CdHgZn4Se2Te4 (P2)

CdHgZn4Se2Te4 was modelled from CdZn2SeTe2 (P2; itself made from ZnTe by substitution) by replacing 50% of the Cd by Hg in an ordered pattern.

We optimised the atoms and lattice with plane-wave r2SCAN in our DFT code, keeping the symmetry. We then ran the hybrid HSE06 (VASP) on the result. For comparison we relaxed it with PBEsol (our DFT code) and the machine-learned potential PET-OMat-S.

Computing times, on virtual CPUs of a shared AMD EPYC server
Method | k-points | One run
r2SCAN (our DFT code) | 7×4×3 | 3.1 min on 1 CPU
PBEsol (our DFT code) | 7×4×3 | 2 min on 1 CPU
SCAN (VASP) | 7×4×3 | not given
mTASK (VASP) | 7×4×3 | not given
HSE06 (VASP) | 8×4×4 | not given
HISS (our DFT code) | 7×4×3 | 2.6 min on 6 CPUs
PET-OMat-S | n/a | under 1 s on 1 CPU
One run is the wall time to compute the 12-atom cell from scratch, at fixed geometry with those k-points, plus any analysis of its bands, orbitals and charges, which differs between methods. HSE06 (VASP) takes its exact exchange from every second k-point along each axis.

Spin-orbit coupling is left out of the properties listed below, though the crystal holds Hg and Te. The density of states is a broadened average over interpolated bands, and can be 20% or more from the value at the Fermi level itself.

The crystal is monoclinic (P2). Its primitive cell in extended XYZ format, in Å:
12
Lattice="0 -2.1549 3.8252 0 6.1725 3.8316 -9.7446 0 0" pbc="T T T"
Zn -3.152 -1.063 1.91
Zn -3.152 3.072 1.919
Zn -9.707 3.013 5.743
Zn -9.706 1.004 1.914
Se -8.277 -1.077 1.925
Se -8.277 0.931 5.729
Hg -6.601 4.091 3.83
Cd -6.628 -0.073 3.827
Te -1.562 4.091 3.83
Te -1.552 -0.073 3.827
Te -4.789 3.013 5.743
Te -4.809 1.004 1.914

Band gap (eV): r2SCAN gives 0.30, HSE06 gives 0.67, PBEsol gives 0.00
Formation energy (eV/atom): r2SCAN gives −0.421, PBEsol gives −0.297, PET-OMat-S gives −0.341
Volume per atom (Å³): r2SCAN gives 25.88, PBEsol gives 25.11, PET-OMat-S gives 26.64
Density of states within 0.4 eV of E_F (states/eV per atom): PBEsol gives 0.05

In r2SCAN the valence edge is mainly Te p. The hybrid HISS in our DFT code disagrees on the band gap, giving 1.03 eV.

At 0 K, r2SCAN finds a vibration that is very soft or unstable.